Relaxed structures: Sb2Te3

In a sheet of Sb2Te3, one Te atom in 36 (3-fold site) was replaced by S or Cl. All runs used one cell of 60 atoms, in which the atoms and the in-plane lattice relaxed.

A sheet of Sb2Te3, relaxed in r2SCAN (our DFT code):
60
Lattice="0 14.8821 0 -12.8883 -7.4411 0 0 0 20.5147" pbc="T T F"
Te -8.592 -4.961 6.575
Te -10.74 -1.24 6.575
Te -6.444 -1.24 6.575
Te -2.148 -1.24 6.575
Te -8.592 2.48 6.575
Te -4.296 2.48 6.575
Te 0 2.48 6.575
Te -10.74 6.201 6.575
Te -6.444 6.201 6.575
Te -2.148 6.201 6.575
Te -4.296 9.921 6.575
Te 0 9.921 6.575
Sb -10.74 -6.201 8.262
Sb -8.592 -2.48 8.262
Sb -4.296 -2.48 8.262
Sb -10.74 1.24 8.262
Sb -6.444 1.24 8.262
Sb -2.148 1.24 8.262
Sb -8.592 4.961 8.262
Sb -4.296 4.961 8.262
Sb 0 4.961 8.262
Sb -6.444 8.681 8.262
Sb -2.148 8.681 8.262
Sb 0 12.402 8.262
Te -10.74 -3.721 10.257
Te -6.444 -3.721 10.257
Te -8.592 0 10.257
Te -4.296 0 10.257
Te 0 0 10.257
Te -10.74 3.721 10.257
Te -6.444 3.721 10.257
Te -2.148 3.721 10.257
Te -8.592 7.441 10.257
Te -4.296 7.441 10.257
Te 0 7.441 10.257
Te -2.148 11.162 10.257
Sb -8.592 -4.961 12.252
Sb -10.74 -1.24 12.252
Sb -6.444 -1.24 12.252
Sb -2.148 -1.24 12.252
Sb -8.592 2.48 12.252
Sb -4.296 2.48 12.252
Sb 0 2.48 12.252
Sb -10.74 6.201 12.252
Sb -6.444 6.201 12.252
Sb -2.148 6.201 12.252
Sb -4.296 9.921 12.252
Sb 0 9.921 12.252
Te -10.74 -6.201 13.939
Te -8.592 -2.48 13.939
Te -4.296 -2.48 13.939
Te -10.74 1.24 13.939
Te -6.444 1.24 13.939
Te -2.148 1.24 13.939
Te -8.592 4.961 13.939
Te -4.296 4.961 13.939
Te 0 4.961 13.939
Te -6.444 8.681 13.939
Te -2.148 8.681 13.939
Te 0 12.402 13.939

A sheet of Sb2Te3, relaxed in LDA (CP2K):
60
Lattice="0 14.6574 0 -12.6937 -7.3287 0 0 0 20.5147" pbc="T T F"
Te -8.462 -4.886 6.595
Te -10.578 -1.221 6.595
Te -6.347 -1.221 6.595
Te -2.116 -1.221 6.595
Te -8.462 2.443 6.595
Te -4.231 2.443 6.595
Te 0 2.443 6.595
Te -10.578 6.107 6.595
Te -6.347 6.107 6.595
Te -2.116 6.107 6.595
Te -4.231 9.772 6.595
Te 0 9.772 6.595
Sb -10.578 -6.107 8.29
Sb -8.462 -2.443 8.29
Sb -4.231 -2.443 8.29
Sb -10.578 1.221 8.29
Sb -6.347 1.221 8.29
Sb -2.116 1.221 8.29
Sb -8.462 4.886 8.29
Sb -4.231 4.886 8.29
Sb 0 4.886 8.29
Sb -6.347 8.55 8.29
Sb -2.116 8.55 8.29
Sb 0 12.215 8.29
Te -10.578 -3.664 10.257
Te -6.347 -3.664 10.257
Te -8.462 0 10.257
Te -4.231 0 10.257
Te 0 0 10.257
Te -10.578 3.664 10.257
Te -6.347 3.664 10.257
Te -2.116 3.664 10.257
Te -8.462 7.329 10.257
Te -4.231 7.329 10.257
Te 0 7.329 10.257
Te -2.116 10.993 10.257
Sb -8.462 -4.886 12.224
Sb -10.578 -1.221 12.224
Sb -6.347 -1.221 12.224
Sb -2.116 -1.221 12.224
Sb -8.462 2.443 12.224
Sb -4.231 2.443 12.224
Sb 0 2.443 12.224
Sb -10.578 6.107 12.224
Sb -6.347 6.107 12.224
Sb -2.116 6.107 12.224
Sb -4.231 9.772 12.224
Sb 0 9.772 12.224
Te -10.578 -6.107 13.92
Te -8.462 -2.443 13.92
Te -4.231 -2.443 13.92
Te -10.578 1.221 13.92
Te -6.347 1.221 13.92
Te -2.116 1.221 13.92
Te -8.462 4.886 13.92
Te -4.231 4.886 13.92
Te 0 4.886 13.92
Te -6.347 8.55 13.92
Te -2.116 8.55 13.92
Te 0 12.215 13.92

S substituting for Te (3-fold site) in a sheet of Sb2Te3, 1 in 36, relaxed in r2SCAN (our DFT code):
60
Lattice="0 14.8421 0 -12.8536 -7.421 0 0 0 20.5147" pbc="T T F"
Te -8.567 -4.946 6.567
Te -10.711 -1.212 6.569
Te -6.429 -1.235 6.572
Te -2.164 -1.249 6.569
Te -8.567 2.474 6.572
Te -4.285 2.471 6.572
Te -0.002 2.475 6.567
Te -10.711 6.182 6.567
Te -6.405 6.172 6.569
Te -2.14 6.186 6.572
Te -4.284 9.892 6.572
Te -0.002 9.895 6.572
Sb -10.711 -6.184 8.248
Sb -8.546 -2.459 8.252
Sb -4.28 -2.471 8.262
Sb -10.711 1.232 8.262
Sb -6.427 1.237 8.31
Sb -2.166 1.25 8.252
Sb -8.568 4.92 8.252
Sb -4.289 4.95 8.262
Sb -0.024 4.962 8.252
Sb -6.403 8.671 8.252
Sb -2.142 8.658 8.31
Sb -0.001 12.341 8.252
Te -10.711 -3.693 10.258
Te -6.466 -3.733 10.279
Te -8.569 0.015 10.262
Te -4.297 -0.008 10.262
Te -0.015 -0.009 10.258
Te -6.414 3.703 10.262
Te -2.103 3.688 10.279
Te -10.711 3.756 10.279
Te -8.554 7.412 10.258
Te -4.272 7.413 10.262
Te 0 7.436 10.262
Te -2.155 11.125 10.262
Sb -12.759 -5.002 12.204
Sb -8.664 -5.002 12.204
Sb -10.711 6.293 12.204
Sb -10.711 -1.232 12.313
Sb -6.454 -1.248 12.277
Sb -2.147 -1.239 12.313
Sb -8.566 2.503 12.277
Sb -4.261 2.456 12.277
Sb -6.422 6.182 12.313
Sb -2.115 6.173 12.277
Sb -4.308 9.877 12.277
Sb -0.003 9.924 12.277
S -10.711 -6.184 13.478
Te -12.824 -2.492 13.957
Te -8.599 -2.492 13.957
Te -4.309 -2.488 13.967
Te -6.427 1.237 13.956
Te -2.112 1.22 13.957
Te -10.711 1.266 13.967
Te -4.26 4.933 13.967
Te -8.57 4.982 13.957
Te -6.457 8.641 13.957
Te -2.142 8.658 13.956
Te 0.001 12.403 13.957

S substituting for Te (3-fold site) in a sheet of Sb2Te3, 1 in 36, relaxed in PBEsol (our DFT code):
60
Lattice="0 14.6501 0 -12.6873 -7.325 0 0 0 20.5147" pbc="T T F"
Te -8.453 -4.881 6.587
Te -10.573 -1.201 6.592
Te -6.338 -1.218 6.588
Te -2.132 -1.231 6.592
Te -8.458 2.436 6.588
Te -4.234 2.445 6.588
Te -0.005 2.444 6.587
Te -10.573 6.099 6.587
Te -6.327 6.094 6.592
Te -2.12 6.107 6.588
Te -4.224 9.77 6.588
Te 0 9.761 6.588
Sb -10.573 -6.104 8.279
Sb -8.446 -2.431 8.283
Sb -4.23 -2.442 8.297
Sb -10.573 1.222 8.297
Sb -6.344 1.221 8.301
Sb -2.13 1.226 8.283
Sb -8.455 4.868 8.283
Sb -4.228 4.883 8.297
Sb -0.012 4.894 8.283
Sb -2.115 8.546 8.301
Sb -6.329 8.551 8.283
Sb -0.003 12.193 8.283
Te -10.573 -3.642 10.243
Te -0.018 -0.01 10.243
Te -8.44 7.315 10.243
Te -6.378 -3.682 10.282
Te -8.459 0.013 10.269
Te -4.24 -0.007 10.269
Te -2.08 3.643 10.282
Te -10.573 3.702 10.282
Te -6.332 3.656 10.269
Te -4.218 7.318 10.269
Te 0.001 7.338 10.269
Te -2.126 10.981 10.269
Sb -12.606 -4.93 12.211
Sb -8.539 -4.93 12.211
Sb -10.573 6.198 12.211
Sb -10.573 -1.215 12.259
Sb -6.362 -1.231 12.25
Sb -2.119 -1.224 12.259
Sb -4.211 2.431 12.25
Sb -8.458 2.463 12.25
Sb -6.339 6.101 12.259
Sb -2.096 6.094 12.25
Sb -4.247 9.756 12.25
Sb 0 9.788 12.25
S -10.573 -6.104 13.486
Te -12.663 -2.467 13.935
Te -8.482 -2.467 13.935
Te -4.241 -2.449 13.943
Te -10.573 1.235 13.943
Te -6.344 1.221 13.939
Te -2.08 1.213 13.935
Te -12.677 4.917 13.935
Te -8.468 4.917 13.935
Te -4.217 4.876 13.943
Te -6.378 8.538 13.935
Te -2.115 8.546 13.939

S substituting for Te (3-fold site) in a sheet of Sb2Te3, 1 in 36, relaxed in LDA (CP2K):
60
Lattice="0 14.6189 0 -12.6604 -7.3095 0 0 0 20.5147" pbc="T T F"
Te -8.435 -4.87 6.587
Te -10.55 -1.2 6.593
Te -6.325 -1.215 6.59
Te -2.126 -1.228 6.593
Te -8.44 2.43 6.59
Te -4.226 2.44 6.59
Te -0.005 2.44 6.587
Te -10.55 6.085 6.587
Te -6.314 6.082 6.593
Te -2.116 6.094 6.59
Te -4.215 9.749 6.59
Te 0 9.74 6.59
Sb -10.55 -6.091 8.281
Sb -8.428 -2.427 8.286
Sb -4.221 -2.437 8.301
Sb -10.55 1.219 8.301
Sb -6.33 1.218 8.306
Sb -2.125 1.224 8.286
Sb -8.438 4.857 8.286
Sb -4.219 4.872 8.301
Sb -0.012 4.883 8.286
Sb -6.315 8.534 8.286
Sb -2.11 8.528 8.306
Sb -0.002 12.167 8.286
Te -10.55 -3.634 10.241
Te -0.018 -0.01 10.241
Te -8.423 7.299 10.241
Te -6.363 -3.674 10.28
Te -8.441 0.013 10.27
Te -4.231 -0.007 10.27
Te -6.318 3.649 10.27
Te -2.077 3.636 10.28
Te -10.55 3.693 10.28
Te -4.209 7.302 10.27
Te 0.001 7.323 10.27
Te -2.122 10.958 10.27
Sb -12.577 -4.921 12.207
Sb -8.524 -4.921 12.207
Sb -6.349 -1.23 12.247
Sb -4.201 2.426 12.247
Sb -8.441 2.458 12.247
Sb -2.092 6.08 12.247
Sb -10.55 6.187 12.207
Sb -4.239 9.736 12.247
Sb 0.001 9.768 12.247
Sb -10.55 -1.214 12.255
Sb -2.114 -1.22 12.255
Sb -6.327 6.089 12.255
S -10.55 -6.091 13.496
Te -12.633 -2.466 13.934
Te -8.467 -2.466 13.934
Te -4.231 -2.443 13.942
Te -10.55 1.231 13.942
Te -6.33 1.218 13.937
Te -2.071 1.21 13.934
Te -12.648 4.911 13.934
Te -8.452 4.911 13.934
Te -4.209 4.867 13.942
Te -6.369 8.519 13.934
Te -2.11 8.528 13.937

Cl substituting for Te (3-fold site) in a sheet of Sb2Te3, 1 in 36, relaxed in r2SCAN (our DFT code):
60
Lattice="0 14.9454 0 -12.9431 -7.4727 0 0 0 20.5147" pbc="T T F"
Te -8.623 -4.978 6.606
Te -10.786 -1.249 6.594
Te -6.468 -1.245 6.609
Te -2.154 -1.243 6.594
Te -12.942 2.487 6.609
Te -8.63 2.487 6.609
Te -4.317 2.494 6.609
Te -0.006 2.494 6.606
Te -10.786 6.22 6.606
Te -6.475 6.229 6.594
Te -2.161 6.228 6.609
Te -4.312 9.966 6.609
Sb -4.286 -2.475 8.22
Sb -10.786 1.213 8.22
Sb -4.342 4.998 8.22
Sb -10.786 -6.227 8.284
Sb -12.936 -2.492 8.281
Sb -8.636 -2.492 8.281
Sb -6.472 1.245 8.325
Sb -2.152 1.24 8.281
Sb -8.626 4.989 8.281
Sb -6.476 8.712 8.281
Sb -2.157 8.718 8.325
Sb -0.003 12.461 8.281
Te -10.786 -3.728 10.236
Te -0.007 -0.004 10.236
Te -8.621 7.468 10.236
Te -6.503 -3.755 10.321
Te -8.627 0.002 10.27
Te -4.317 0 10.27
Te -6.471 3.734 10.27
Te -2.126 3.718 10.321
Te -10.786 3.773 10.321
Te -4.312 7.473 10.27
Te -0.002 7.475 10.27
Te -2.158 11.207 10.27
Sb -8.536 -4.928 12.138
Sb -0.093 2.545 12.138
Sb -10.786 6.12 12.138
Sb -10.786 -1.258 12.264
Sb -6.459 -1.22 12.274
Sb -2.146 -1.239 12.264
Sb -8.613 2.467 12.274
Sb -4.343 2.489 12.274
Sb -6.483 6.234 12.264
Sb -2.17 6.253 12.274
Sb -0.016 9.94 12.274
Sb -4.286 9.962 12.274
Cl -10.786 -6.227 13.603
Te -8.619 -2.505 13.904
Te -4.303 -2.484 13.938
Te -10.786 1.233 13.938
Te -2.15 1.261 13.904
Te -12.926 4.98 13.904
Te -8.646 4.98 13.904
Te -4.326 4.988 13.938
Te -0.01 4.968 13.904
Te -6.479 8.734 13.904
Te -6.472 1.245 13.962
Te -2.157 8.718 13.962

Cl substituting for Te (3-fold site) in a sheet of Sb2Te3, 1 in 36, relaxed in PBEsol (our DFT code):
60
Lattice="0 14.7535 0 -12.7769 -7.3767 0 0 0 20.5147" pbc="T T F"
Te -8.513 -4.915 6.625
Te -10.647 -1.239 6.617
Te -6.389 -1.229 6.631
Te -2.121 -1.225 6.617
Te -8.517 2.459 6.631
Te -4.259 2.458 6.631
Te -0.005 2.462 6.625
Te -10.647 6.141 6.625
Te -2.129 6.148 6.631
Te -6.397 6.152 6.617
Te -4.259 9.835 6.631
Te -0.001 9.836 6.631
Sb -10.647 -6.147 8.308
Sb -12.771 -2.46 8.307
Sb -8.524 -2.46 8.307
Sb -4.232 -2.443 8.27
Sb -10.647 1.198 8.27
Sb -6.388 1.229 8.332
Sb -2.125 1.225 8.307
Sb -8.516 4.924 8.307
Sb -4.286 4.934 8.27
Sb -6.393 8.601 8.307
Sb -2.129 8.606 8.332
Sb -0.002 12.301 8.307
Te -10.647 -3.682 10.243
Te -0.005 -0.003 10.243
Te -8.513 7.374 10.243
Te -6.402 -3.696 10.307
Te -12.775 0 10.27
Te -8.52 0 10.27
Te -4.258 -0.002 10.27
Te -10.647 3.704 10.307
Te -6.387 3.69 10.27
Te -2.116 3.68 10.307
Te -4.26 7.375 10.27
Te -2.131 11.067 10.27
Sb -8.437 -4.871 12.131
Sb -0.081 2.505 12.131
Sb -10.647 6.054 12.131
Sb -10.647 -1.242 12.231
Sb -6.374 -1.207 12.245
Sb -2.119 -1.223 12.231
Sb -8.506 2.435 12.245
Sb -4.285 2.461 12.245
Sb -6.399 6.153 12.231
Sb -2.144 6.169 12.245
Sb -4.233 9.837 12.245
Sb -0.012 9.812 12.245
Cl -10.647 -6.147 13.553
Te -8.504 -2.472 13.885
Te -4.25 -2.454 13.914
Te -10.647 1.219 13.914
Te -6.388 1.229 13.939
Te -2.125 1.247 13.885
Te -12.759 4.912 13.885
Te -8.536 4.912 13.885
Te -4.268 4.923 13.914
Te -0.014 4.905 13.885
Te -6.393 8.624 13.885
Te -2.129 8.606 13.939

Cl substituting for Te (3-fold site) in a sheet of Sb2Te3, 1 in 36, relaxed in LDA (CP2K):
60
Lattice="0 14.7133 0 -12.7421 -7.3567 0 0 0 20.5147" pbc="T T F"
Te -8.489 -4.901 6.622
Te -10.618 -1.234 6.612
Te -6.372 -1.224 6.627
Te -2.117 -1.222 6.612
Te -8.492 2.452 6.627
Te -4.249 2.45 6.627
Te -0.006 2.456 6.622
Te -10.618 6.123 6.622
Te -6.378 6.135 6.612
Te -2.123 6.133 6.627
Te -4.246 9.807 6.627
Te -0.003 9.809 6.627
Sb -10.618 -6.131 8.306
Sb -12.735 -2.451 8.309
Sb -8.502 -2.451 8.309
Sb -4.22 -2.436 8.269
Sb -10.618 1.194 8.269
Sb -6.371 1.226 8.334
Sb -2.121 1.22 8.309
Sb -8.49 4.91 8.309
Sb -4.275 4.92 8.269
Sb -6.374 8.576 8.309
Sb -2.124 8.583 8.334
Sb -0.004 12.267 8.309
Te -10.618 -3.671 10.241
Te -0.006 -0.003 10.241
Te -8.489 7.353 10.241
Te -6.386 -3.687 10.307
Te -12.739 0.003 10.271
Te -8.498 0.003 10.271
Te -4.248 -0.004 10.271
Te -10.618 3.696 10.307
Te -6.367 3.68 10.271
Te -2.109 3.67 10.307
Te -4.247 7.353 10.271
Te -2.127 11.037 10.271
Sb -8.42 -4.861 12.128
Sb -0.074 2.495 12.128
Sb -10.618 6.045 12.128
Sb -10.618 -1.238 12.23
Sb -6.36 -1.208 12.246
Sb -2.114 -1.22 12.23
Sb -8.485 2.434 12.246
Sb -4.268 2.453 12.246
Sb -6.381 6.136 12.23
Sb -2.135 6.149 12.246
Sb -4.226 9.809 12.246
Sb -0.01 9.79 12.246
Cl -10.618 -6.131 13.559
Te -8.487 -2.472 13.889
Te -4.239 -2.447 13.92
Te -10.618 1.216 13.92
Te -6.371 1.226 13.938
Te -2.11 1.243 13.889
Te -12.721 4.908 13.889
Te -8.516 4.908 13.889
Te -4.256 4.909 13.92
Te -0.008 4.884 13.889
Te -6.385 8.6 13.889
Te -2.124 8.583 13.938
